Relaxed structures: HfPt2S3Se3

In HfPt2S3Se3, every Hf atom was replaced by Ti, Zr or Sn. Each began in the structure of HfPt2S3Se3, and the atoms and the lattice relaxed within its symmetry.

HfPt2S3Se3 (P3m1), relaxed in rVV10 (our DFT code):
{"group": "P3m1", "cell": {"a": 3.704, "c": 16.422}, "sites": [["Hf", "1a", 0, 0, 0.6652], ["Pt", "1a", 0, 0, 0.0096], ["Pt", "1a", 0, 0, 0.3228], ["S", "1b", "1/3", "2/3", 0.3964], ["S", "1c", "2/3", "1/3", 0.2498], ["S", "1c", "2/3", "1/3", 0.9347], ["Se", "1b", "1/3", "2/3", 0.0918], ["Se", "1b", "1/3", "2/3", 0.764], ["Se", "1c", "2/3", "1/3", 0.5658]]}

HfPt2S3Se3 (P3m1), relaxed in SCAN+rVV10 (VASP):
{"group": "P3m1", "cell": {"a": 3.619, "c": 16.641}, "sites": [["Hf", "1a", 0, 0, 0.6667], ["Pt", "1a", 0, 0, 0.0085], ["Pt", "1a", 0, 0, 0.3227], ["S", "1b", "1/3", "2/3", 0.3932], ["S", "1c", "2/3", "1/3", 0.2525], ["S", "1c", "2/3", "1/3", 0.9365], ["Se", "1b", "1/3", "2/3", 0.0869], ["Se", "1b", "1/3", "2/3", 0.7628], ["Se", "1c", "2/3", "1/3", 0.5701]]}

HfPt2S3Se3 (P3m1), relaxed in vdW-DF-C09 (SIESTA):
{"group": "P3m1", "cell": {"a": 3.648, "c": 15.976}, "sites": [["Hf", "1a", 0, 0, 0.6652], ["Pt", "1a", 0, 0, 0.0094], ["Pt", "1a", 0, 0, 0.3218], ["S", "1b", "1/3", "2/3", 0.3972], ["S", "1c", "2/3", "1/3", 0.2473], ["S", "1c", "2/3", "1/3", 0.9336], ["Se", "1b", "1/3", "2/3", 0.0954], ["Se", "1b", "1/3", "2/3", 0.7664], ["Se", "1c", "2/3", "1/3", 0.5637]]}

TiPt2S3Se3 (P3m1), relaxed in r2SCAN+D3(BJ) (our DFT code):
{"group": "P3m1", "cell": {"a": 3.571, "c": 16.535}, "sites": [["Pt", "1a", 0, 0, 0.003], ["Pt", "1a", 0, 0, 0.329], ["S", "1b", "1/3", "2/3", 0.4026], ["S", "1c", "2/3", "1/3", 0.2557], ["S", "1c", "2/3", "1/3", 0.9282], ["Se", "1b", "1/3", "2/3", 0.0854], ["Se", "1b", "1/3", "2/3", 0.7565], ["Se", "1c", "2/3", "1/3", 0.5741], ["Ti", "1a", 0, 0, 0.6656]]}

TiPt2S3Se3 (P3m1), relaxed in rVV10 (our DFT code):
{"group": "P3m1", "cell": {"a": 3.642, "c": 16.359}, "sites": [["Pt", "1a", 0, 0, 0.0037], ["Pt", "1a", 0, 0, 0.3283], ["S", "1b", "1/3", "2/3", 0.404], ["S", "1c", "2/3", "1/3", 0.253], ["S", "1c", "2/3", "1/3", 0.9268], ["Se", "1b", "1/3", "2/3", 0.0887], ["Se", "1b", "1/3", "2/3", 0.7584], ["Se", "1c", "2/3", "1/3", 0.5718], ["Ti", "1a", 0, 0, 0.6654]]}

TiPt2S3Se3 (P3m1), relaxed in SCAN+rVV10 (VASP):
{"group": "P3m1", "cell": {"a": 3.559, "c": 16.73}, "sites": [["Pt", "1a", 0, 0, 0.003], ["Pt", "1a", 0, 0, 0.3312], ["S", "1b", "1/3", "2/3", 0.4032], ["S", "1c", "2/3", "1/3", 0.2594], ["S", "1c", "2/3", "1/3", 0.9298], ["Se", "1b", "1/3", "2/3", 0.0834], ["Se", "1b", "1/3", "2/3", 0.754], ["Se", "1c", "2/3", "1/3", 0.5728], ["Ti", "1a", 0, 0, 0.6633]]}

TiPt2S3Se3 (P3m1), relaxed in vdW-DF-C09 (SIESTA):
{"group": "P3m1", "cell": {"a": 3.587, "c": 15.925}, "sites": [["Pt", "1a", 0, 0, 0.0014], ["Pt", "1a", 0, 0, 0.3294], ["S", "1b", "1/3", "2/3", 0.4069], ["S", "1c", "2/3", "1/3", 0.2523], ["S", "1c", "2/3", "1/3", 0.9237], ["Se", "1b", "1/3", "2/3", 0.0906], ["Se", "1b", "1/3", "2/3", 0.7612], ["Se", "1c", "2/3", "1/3", 0.5692], ["Ti", "1a", 0, 0, 0.6653]]}

ZrPt2S3Se3 (P3m1), relaxed in rVV10 (our DFT code):
{"group": "P3m1", "cell": {"a": 3.712, "c": 16.343}, "sites": [["Pt", "1a", 0, 0, 0.0096], ["Pt", "1a", 0, 0, 0.3228], ["S", "1b", "1/3", "2/3", 0.3965], ["S", "1c", "2/3", "1/3", 0.2496], ["S", "1c", "2/3", "1/3", 0.9346], ["Se", "1b", "1/3", "2/3", 0.0919], ["Se", "1b", "1/3", "2/3", 0.7658], ["Se", "1c", "2/3", "1/3", 0.564], ["Zr", "1a", 0, 0, 0.6652]]}

ZrPt2S3Se3 (P3m1), relaxed in SCAN+rVV10 (VASP):
{"group": "P3m1", "cell": {"a": 3.633, "c": 16.56}, "sites": [["Pt", "1a", 0, 0, 0.0087], ["Pt", "1a", 0, 0, 0.3225], ["S", "1b", "1/3", "2/3", 0.393], ["S", "1c", "2/3", "1/3", 0.2525], ["S", "1c", "2/3", "1/3", 0.9367], ["Se", "1b", "1/3", "2/3", 0.0869], ["Se", "1b", "1/3", "2/3", 0.7654], ["Se", "1c", "2/3", "1/3", 0.5676], ["Zr", "1a", 0, 0, 0.6668]]}

ZrPt2S3Se3 (P3m1), relaxed in vdW-DF-C09 (SIESTA):
{"group": "P3m1", "cell": {"a": 3.656, "c": 15.851}, "sites": [["Pt", "1a", 0, 0, 0.0095], ["Pt", "1a", 0, 0, 0.3218], ["S", "1b", "1/3", "2/3", 0.3976], ["S", "1c", "2/3", "1/3", 0.2471], ["S", "1c", "2/3", "1/3", 0.9334], ["Se", "1b", "1/3", "2/3", 0.0959], ["Se", "1b", "1/3", "2/3", 0.7686], ["Se", "1c", "2/3", "1/3", 0.561], ["Zr", "1a", 0, 0, 0.665]]}

SnPt2S3Se3 (P3m1), relaxed in rVV10 (our DFT code):
{"group": "P3m1", "cell": {"a": 3.749, "c": 16.228}, "sites": [["Pt", "1a", 0, 0, 0.0109], ["Pt", "1a", 0, 0, 0.3213], ["S", "1b", "1/3", "2/3", 0.3946], ["S", "1c", "2/3", "1/3", 0.2487], ["S", "1c", "2/3", "1/3", 0.9363], ["Se", "1b", "1/3", "2/3", 0.0926], ["Se", "1b", "1/3", "2/3", 0.7678], ["Se", "1c", "2/3", "1/3", 0.5624], ["Sn", "1a", 0, 0, 0.6654]]}

SnPt2S3Se3 (P3m1), relaxed in SCAN+rVV10 (VASP):
{"group": "P3m1", "cell": {"a": 3.648, "c": 16.676}, "sites": [["Pt", "1a", 0, 0, 0.0117], ["Pt", "1a", 0, 0, 0.3218], ["S", "1b", "1/3", "2/3", 0.3917], ["S", "1c", "2/3", "1/3", 0.2525], ["S", "1c", "2/3", "1/3", 0.9407], ["Se", "1b", "1/3", "2/3", 0.0889], ["Se", "1b", "1/3", "2/3", 0.7623], ["Se", "1c", "2/3", "1/3", 0.566], ["Sn", "1a", 0, 0, 0.6643]]}

SnPt2S3Se3 (P3m1), relaxed in vdW-DF-C09 (SIESTA):
{"group": "P3m1", "cell": {"a": 3.699, "c": 15.769}, "sites": [["Pt", "1a", 0, 0, 0.0121], ["Pt", "1a", 0, 0, 0.3188], ["S", "1b", "1/3", "2/3", 0.3938], ["S", "1c", "2/3", "1/3", 0.245], ["S", "1c", "2/3", "1/3", 0.9368], ["Se", "1b", "1/3", "2/3", 0.0974], ["Se", "1b", "1/3", "2/3", 0.771], ["Se", "1c", "2/3", "1/3", 0.5596], ["Sn", "1a", 0, 0, 0.6655]]}

TiPt2S3Se3 (P3m1), held on the lattice of HfPt2S3Se3, relaxed in r2SCAN+D3(BJ) (our DFT code):
{"group": "P3m1", "cell": {"a": 3.638, "c": 16.506}, "sites": [["Pt", "1a", 0, 0, 0.0044], ["Pt", "1a", 0, 0, 0.3278], ["S", "1b", "1/3", "2/3", 0.3997], ["S", "1c", "2/3", "1/3", 0.2564], ["S", "1c", "2/3", "1/3", 0.9313], ["Se", "1b", "1/3", "2/3", 0.0847], ["Se", "1b", "1/3", "2/3", 0.755], ["Se", "1c", "2/3", "1/3", 0.5753], ["Ti", "1a", 0, 0, 0.6655]]}

TiPt2S3Se3 (P3m1), held on the lattice of HfPt2S3Se3, relaxed in rVV10 (our DFT code):
{"group": "P3m1", "cell": {"a": 3.705, "c": 16.421}, "sites": [["Pt", "1a", 0, 0, 0.0049], ["Pt", "1a", 0, 0, 0.3274], ["S", "1b", "1/3", "2/3", 0.4012], ["S", "1c", "2/3", "1/3", 0.254], ["S", "1c", "2/3", "1/3", 0.9298], ["Se", "1b", "1/3", "2/3", 0.0875], ["Se", "1b", "1/3", "2/3", 0.7567], ["Se", "1c", "2/3", "1/3", 0.5734], ["Ti", "1a", 0, 0, 0.6653]]}

TiPt2S3Se3 (P3m1), held on the lattice of HfPt2S3Se3, relaxed in SCAN+rVV10 (VASP):
{"group": "P3m1", "cell": {"a": 3.619, "c": 16.643}, "sites": [["Pt", "1a", 0, 0, 0.0059], ["Pt", "1a", 0, 0, 0.3276], ["S", "1b", "1/3", "2/3", 0.3982], ["S", "1c", "2/3", "1/3", 0.2573], ["S", "1c", "2/3", "1/3", 0.934], ["Se", "1b", "1/3", "2/3", 0.0845], ["Se", "1b", "1/3", "2/3", 0.7538], ["Se", "1c", "2/3", "1/3", 0.5743], ["Ti", "1a", 0, 0, 0.6643]]}

TiPt2S3Se3 (P3m1), held on the lattice of HfPt2S3Se3, relaxed in vdW-DF-C09 (SIESTA):
{"group": "P3m1", "cell": {"a": 3.648, "c": 15.964}, "sites": [["Pt", "1a", 0, 0, 0.0028], ["Pt", "1a", 0, 0, 0.3281], ["S", "1b", "1/3", "2/3", 0.4037], ["S", "1c", "2/3", "1/3", 0.253], ["S", "1c", "2/3", "1/3", 0.9269], ["Se", "1b", "1/3", "2/3", 0.0896], ["Se", "1b", "1/3", "2/3", 0.7598], ["Se", "1c", "2/3", "1/3", 0.5708], ["Ti", "1a", 0, 0, 0.6654]]}
